Relaxed structures: V3Zn6Al2Ga

Hydrostatic pressure was applied to V3Zn6Al2Ga. The atoms and the lattice relaxed at each pressure.

V3Zn6Al2Ga (C2/m), relaxed in BEEF-vdW (VASP):
{"group": "C2/m", "cell": {"a": 9.533, "b": 5.394, "c": 6.678, "beta": 91.64}, "sites": [["Al", "4i", 0.1667, 0.5, 0.3324], ["Ga", "2a", 0, 0, 0], ["V", "2b", 0, 0.5, 0], ["V", "4i", 0.1657, 0, 0.3324], ["Zn", "4e", 0.25, 0.25, 0], ["Zn", "8j", 0.0843, 0.2511, 0.665]]}

V3Zn6Al2Ga (C2/m), relaxed in r2SCAN+D3(BJ) (our DFT code):
{"group": "C2/m", "cell": {"a": 9.327, "b": 5.289, "c": 6.541, "beta": 91.46}, "sites": [["Al", "4i", 0.1668, 0.5, 0.3328], ["Ga", "2a", 0, 0, 0], ["V", "2b", 0, 0.5, 0], ["V", "4i", 0.1656, 0, 0.332], ["Zn", "4e", 0.25, 0.25, 0], ["Zn", "8j", 0.0841, 0.251, 0.6653]]}

V3Zn6Al2Ga (C2/m), relaxed in HSE06 (our DFT code):
{"group": "C2/m", "cell": {"a": 9.458, "b": 5.338, "c": 6.616, "beta": 91.87}, "sites": [["Al", "4i", 0.1667, 0.5, 0.3326], ["Ga", "2a", 0, 0, 0], ["V", "2b", 0, 0.5, 0], ["V", "4i", 0.1659, 0, 0.3325], ["Zn", "4e", 0.25, 0.25, 0], ["Zn", "8j", 0.0841, 0.2508, 0.6654]]}

V3Zn6Al2Ga (C2/m), relaxed in HISS (our DFT code):
{"group": "C2/m", "cell": {"a": 9.424, "b": 5.306, "c": 6.585, "beta": 92.05}, "sites": [["Al", "4i", 0.1667, 0.5, 0.3325], ["Ga", "2a", 0, 0, 0], ["V", "2b", 0, 0.5, 0], ["V", "4i", 0.1659, 0, 0.3325], ["Zn", "4e", 0.25, 0.25, 0], ["Zn", "8j", 0.0841, 0.2509, 0.6655]]}

V3Zn6Al2Ga (C2/m), relaxed in LDA (CP2K):
{"group": "C2/m", "cell": {"a": 9.253, "b": 5.25, "c": 6.488, "beta": 91.41}, "sites": [["Al", "4i", 0.1668, 0.5, 0.3325], ["Ga", "2a", 0, 0, 0], ["V", "2b", 0, 0.5, 0], ["V", "4i", 0.1656, 0, 0.332], ["Zn", "4e", 0.25, 0.25, 0], ["Zn", "8j", 0.0842, 0.2511, 0.6652]]}

V3Zn6Al2Ga (C2/m), at 2 GPa, relaxed in r2SCAN (our DFT code):
{"group": "C2/m", "cell": {"a": 9.346, "b": 5.299, "c": 6.553, "beta": 91.47}, "sites": [["Al", "4i", 0.1668, 0.5, 0.3328], ["Ga", "2a", 0, 0, 0], ["V", "2b", 0, 0.5, 0], ["V", "4i", 0.1656, 0, 0.332], ["Zn", "4e", 0.25, 0.25, 0], ["Zn", "8j", 0.0841, 0.2511, 0.6653]]}

V3Zn6Al2Ga (C2/m), at 2 GPa, relaxed in PBEsol (our DFT code):
{"group": "C2/m", "cell": {"a": 9.298, "b": 5.28, "c": 6.523, "beta": 91.35}, "sites": [["Al", "4i", 0.1668, 0.5, 0.3329], ["Ga", "2a", 0, 0, 0], ["V", "2b", 0, 0.5, 0], ["V", "4i", 0.1655, 0, 0.3319], ["Zn", "4e", 0.25, 0.25, 0], ["Zn", "8j", 0.0841, 0.2509, 0.6656]]}

V3Zn6Al2Ga (C2/m), at 2 GPa, relaxed in BEEF-vdW (VASP):
{"group": "C2/m", "cell": {"a": 9.477, "b": 5.364, "c": 6.643, "beta": 91.62}, "sites": [["Al", "4i", 0.1667, 0.5, 0.3324], ["Ga", "2a", 0, 0, 0], ["V", "2b", 0, 0.5, 0], ["V", "4i", 0.1658, 0, 0.3324], ["Zn", "4e", 0.25, 0.25, 0], ["Zn", "8j", 0.0842, 0.2511, 0.6649]]}

V3Zn6Al2Ga (C2/m), at 2 GPa, relaxed in r2SCAN+D3(BJ) (our DFT code):
{"group": "C2/m", "cell": {"a": 9.283, "b": 5.265, "c": 6.51, "beta": 91.45}, "sites": [["Al", "4i", 0.1668, 0.5, 0.3328], ["Ga", "2a", 0, 0, 0], ["V", "2b", 0, 0.5, 0], ["V", "4i", 0.1656, 0, 0.332], ["Zn", "4e", 0.25, 0.25, 0], ["Zn", "8j", 0.0841, 0.251, 0.6654]]}

V3Zn6Al2Ga (C2/m), at 2 GPa, relaxed in HSE06 (our DFT code):
{"group": "C2/m", "cell": {"a": 9.409, "b": 5.311, "c": 6.583, "beta": 91.85}, "sites": [["Al", "4i", 0.1667, 0.5, 0.3327], ["Ga", "2a", 0, 0, 0], ["V", "2b", 0, 0.5, 0], ["V", "4i", 0.1659, 0, 0.3325], ["Zn", "4e", 0.25, 0.25, 0], ["Zn", "8j", 0.0841, 0.2508, 0.6654]]}

V3Zn6Al2Ga (C2/m), at 2 GPa, relaxed in HISS (our DFT code):
{"group": "C2/m", "cell": {"a": 9.378, "b": 5.281, "c": 6.553, "beta": 92.03}, "sites": [["Al", "4i", 0.1667, 0.5, 0.3326], ["Ga", "2a", 0, 0, 0], ["V", "2b", 0, 0.5, 0], ["V", "4i", 0.1659, 0, 0.3325], ["Zn", "4e", 0.25, 0.25, 0], ["Zn", "8j", 0.0841, 0.2509, 0.6655]]}

V3Zn6Al2Ga (C2/m), at 4 GPa, relaxed in r2SCAN (our DFT code):
{"group": "C2/m", "cell": {"a": 9.303, "b": 5.275, "c": 6.523, "beta": 91.46}, "sites": [["Al", "4i", 0.1668, 0.5, 0.3328], ["Ga", "2a", 0, 0, 0], ["V", "2b", 0, 0.5, 0], ["V", "4i", 0.1656, 0, 0.332], ["Zn", "4e", 0.25, 0.25, 0], ["Zn", "8j", 0.0841, 0.251, 0.6653]]}

V3Zn6Al2Ga (C2/m), at 4 GPa, relaxed in PBEsol (our DFT code):
{"group": "C2/m", "cell": {"a": 9.255, "b": 5.256, "c": 6.494, "beta": 91.34}, "sites": [["Al", "4i", 0.1668, 0.5, 0.3329], ["Ga", "2a", 0, 0, 0], ["V", "2b", 0, 0.5, 0], ["V", "4i", 0.1656, 0, 0.3319], ["Zn", "4e", 0.25, 0.25, 0], ["Zn", "8j", 0.0841, 0.2509, 0.6656]]}

V3Zn6Al2Ga (C2/m), at 4 GPa, relaxed in BEEF-vdW (VASP):
{"group": "C2/m", "cell": {"a": 9.427, "b": 5.337, "c": 6.608, "beta": 91.6}, "sites": [["Al", "4i", 0.1668, 0.5, 0.3325], ["Ga", "2a", 0, 0, 0], ["V", "2b", 0, 0.5, 0], ["V", "4i", 0.1659, 0, 0.3324], ["Zn", "4e", 0.25, 0.25, 0], ["Zn", "8j", 0.0841, 0.251, 0.665]]}

V3Zn6Al2Ga (C2/m), at 4 GPa, relaxed in r2SCAN+D3(BJ) (our DFT code):
{"group": "C2/m", "cell": {"a": 9.243, "b": 5.242, "c": 6.482, "beta": 91.44}, "sites": [["Al", "4i", 0.1668, 0.5, 0.3329], ["Ga", "2a", 0, 0, 0], ["V", "2b", 0, 0.5, 0], ["V", "4i", 0.1656, 0, 0.3321], ["Zn", "4e", 0.25, 0.25, 0], ["Zn", "8j", 0.0841, 0.251, 0.6654]]}

V3Zn6Al2Ga (C2/m), at 4 GPa, relaxed in HSE06 (our DFT code):
{"group": "C2/m", "cell": {"a": 9.363, "b": 5.286, "c": 6.552, "beta": 91.83}, "sites": [["Al", "4i", 0.1667, 0.5, 0.3327], ["Ga", "2a", 0, 0, 0], ["V", "2b", 0, 0.5, 0], ["V", "4i", 0.1659, 0, 0.3325], ["Zn", "4e", 0.25, 0.25, 0], ["Zn", "8j", 0.0841, 0.2508, 0.6655]]}

V3Zn6Al2Ga (C2/m), at 4 GPa, relaxed in HISS (our DFT code):
{"group": "C2/m", "cell": {"a": 9.334, "b": 5.258, "c": 6.523, "beta": 92.0}, "sites": [["Al", "4i", 0.1667, 0.5, 0.3327], ["Ga", "2a", 0, 0, 0], ["V", "2b", 0, 0.5, 0], ["V", "4i", 0.1659, 0, 0.3326], ["Zn", "4e", 0.25, 0.25, 0], ["Zn", "8j", 0.084, 0.2508, 0.6655]]}

V3Zn6Al2Ga (C2/m), at 6 GPa, relaxed in r2SCAN (our DFT code):
{"group": "C2/m", "cell": {"a": 9.263, "b": 5.253, "c": 6.495, "beta": 91.45}, "sites": [["Al", "4i", 0.1668, 0.5, 0.3329], ["Ga", "2a", 0, 0, 0], ["V", "2b", 0, 0.5, 0], ["V", "4i", 0.1657, 0, 0.3321], ["Zn", "4e", 0.25, 0.25, 0], ["Zn", "8j", 0.0841, 0.251, 0.6654]]}

V3Zn6Al2Ga (C2/m), at 6 GPa, relaxed in PBEsol (our DFT code):
{"group": "C2/m", "cell": {"a": 9.216, "b": 5.234, "c": 6.466, "beta": 91.33}, "sites": [["Al", "4i", 0.1668, 0.5, 0.3329], ["Ga", "2a", 0, 0, 0], ["V", "2b", 0, 0.5, 0], ["V", "4i", 0.1656, 0, 0.332], ["Zn", "4e", 0.25, 0.25, 0], ["Zn", "8j", 0.0841, 0.2508, 0.6656]]}

V3Zn6Al2Ga (C2/m), at 6 GPa, relaxed in BEEF-vdW (VASP):
{"group": "C2/m", "cell": {"a": 9.381, "b": 5.312, "c": 6.576, "beta": 91.59}, "sites": [["Al", "4i", 0.1668, 0.5, 0.3325], ["Ga", "2a", 0, 0, 0], ["V", "2b", 0, 0.5, 0], ["V", "4i", 0.1659, 0, 0.3324], ["Zn", "4e", 0.25, 0.25, 0], ["Zn", "8j", 0.0841, 0.251, 0.665]]}

V3Zn6Al2Ga (C2/m), at 6 GPa, relaxed in r2SCAN+D3(BJ) (our DFT code):
{"group": "C2/m", "cell": {"a": 9.204, "b": 5.221, "c": 6.455, "beta": 91.43}, "sites": [["Al", "4i", 0.1668, 0.5, 0.3329], ["Ga", "2a", 0, 0, 0], ["V", "2b", 0, 0.5, 0], ["V", "4i", 0.1657, 0, 0.3321], ["Zn", "4e", 0.25, 0.25, 0], ["Zn", "8j", 0.0841, 0.251, 0.6654]]}

V3Zn6Al2Ga (C2/m), at 6 GPa, relaxed in HSE06 (our DFT code):
{"group": "C2/m", "cell": {"a": 9.32, "b": 5.263, "c": 6.522, "beta": 91.8}, "sites": [["Al", "4i", 0.1667, 0.5, 0.3327], ["Ga", "2a", 0, 0, 0], ["V", "2b", 0, 0.5, 0], ["V", "4i", 0.166, 0, 0.3326], ["Zn", "4e", 0.25, 0.25, 0], ["Zn", "8j", 0.084, 0.2508, 0.6655]]}

V3Zn6Al2Ga (C2/m), at 6 GPa, relaxed in HISS (our DFT code):
{"group": "C2/m", "cell": {"a": 9.293, "b": 5.236, "c": 6.496, "beta": 91.98}, "sites": [["Al", "4i", 0.1667, 0.5, 0.3327], ["Ga", "2a", 0, 0, 0], ["V", "2b", 0, 0.5, 0], ["V", "4i", 0.166, 0, 0.3326], ["Zn", "4e", 0.25, 0.25, 0], ["Zn", "8j", 0.084, 0.2508, 0.6656]]}

V3Zn6Al2Ga (C2/m), at 8 GPa, relaxed in r2SCAN (our DFT code):
{"group": "C2/m", "cell": {"a": 9.225, "b": 5.231, "c": 6.469, "beta": 91.44}, "sites": [["Al", "4i", 0.1668, 0.5, 0.3329], ["Ga", "2a", 0, 0, 0], ["V", "2b", 0, 0.5, 0], ["V", "4i", 0.1657, 0, 0.3321], ["Zn", "4e", 0.25, 0.25, 0], ["Zn", "8j", 0.0841, 0.251, 0.6654]]}

V3Zn6Al2Ga (C2/m), at 8 GPa, relaxed in PBEsol (our DFT code):
{"group": "C2/m", "cell": {"a": 9.179, "b": 5.213, "c": 6.44, "beta": 91.33}, "sites": [["Al", "4i", 0.1668, 0.5, 0.333], ["Ga", "2a", 0, 0, 0], ["V", "2b", 0, 0.5, 0], ["V", "4i", 0.1656, 0, 0.332], ["Zn", "4e", 0.25, 0.25, 0], ["Zn", "8j", 0.0841, 0.2508, 0.6657]]}

V3Zn6Al2Ga (C2/m), at 8 GPa, relaxed in BEEF-vdW (VASP):
{"group": "C2/m", "cell": {"a": 9.338, "b": 5.289, "c": 6.545, "beta": 91.57}, "sites": [["Al", "4i", 0.1668, 0.5, 0.3326], ["Ga", "2a", 0, 0, 0], ["V", "2b", 0, 0.5, 0], ["V", "4i", 0.1659, 0, 0.3324], ["Zn", "4e", 0.25, 0.25, 0], ["Zn", "8j", 0.084, 0.251, 0.6651]]}

V3Zn6Al2Ga (C2/m), at 8 GPa, relaxed in r2SCAN+D3(BJ) (our DFT code):
{"group": "C2/m", "cell": {"a": 9.168, "b": 5.201, "c": 6.43, "beta": 91.42}, "sites": [["Al", "4i", 0.1668, 0.5, 0.3329], ["Ga", "2a", 0, 0, 0], ["V", "2b", 0, 0.5, 0], ["V", "4i", 0.1657, 0, 0.3321], ["Zn", "4e", 0.25, 0.25, 0], ["Zn", "8j", 0.084, 0.251, 0.6655]]}

V3Zn6Al2Ga (C2/m), at 8 GPa, relaxed in HSE06 (our DFT code):
{"group": "C2/m", "cell": {"a": 9.28, "b": 5.241, "c": 6.495, "beta": 91.79}, "sites": [["Al", "4i", 0.1667, 0.5, 0.3328], ["Ga", "2a", 0, 0, 0], ["V", "2b", 0, 0.5, 0], ["V", "4i", 0.166, 0, 0.3326], ["Zn", "4e", 0.25, 0.25, 0], ["Zn", "8j", 0.084, 0.2508, 0.6656]]}

V3Zn6Al2Ga (C2/m), at 8 GPa, relaxed in HISS (our DFT code):
{"group": "C2/m", "cell": {"a": 9.254, "b": 5.215, "c": 6.469, "beta": 91.96}, "sites": [["Al", "4i", 0.1667, 0.5, 0.3328], ["Ga", "2a", 0, 0, 0], ["V", "2b", 0, 0.5, 0], ["V", "4i", 0.166, 0, 0.3327], ["Zn", "4e", 0.25, 0.25, 0], ["Zn", "8j", 0.084, 0.2508, 0.6656]]}

V3Zn6Al2Ga (C2/m), at 8 GPa, relaxed in LDA (CP2K):
{"group": "C2/m", "cell": {"a": 9.104, "b": 5.165, "c": 6.383, "beta": 91.39}, "sites": [["Al", "4i", 0.1669, 0.5, 0.3326], ["Ga", "2a", 0, 0, 0], ["V", "2b", 0, 0.5, 0], ["V", "4i", 0.1656, 0, 0.3322], ["Zn", "4e", 0.25, 0.25, 0], ["Zn", "8j", 0.0841, 0.2511, 0.6653]]}
